Relaxed structures: Ba3Sr3Pb2S2

In Ba3Sr3Pb2S2, every Pb atom was replaced by Ge or Sn. Each began in the structure of Ba3Sr3Pb2S2, and the atoms and the lattice relaxed within its symmetry.

Ba3Sr3Ge2S2 (P-4m2), held on the lattice of Ba3Sr3Pb2S2, relaxed in PBE (GPAW):
{"group": "P-4m2", "cell": {"a": 5.899, "c": 11.748}, "sites": [["Ba", "1b", 0.5, 0.5, 0], ["Ba", "2g", 0, 0.5, 0.2309], ["Ge", "1a", 0, 0, 0], ["Ge", "1d", 0, 0, 0.5], ["S", "2f", 0.5, 0.5, 0.2594], ["Sr", "1c", 0.5, 0.5, 0.5], ["Sr", "2g", 0, 0.5, 0.7218]]}
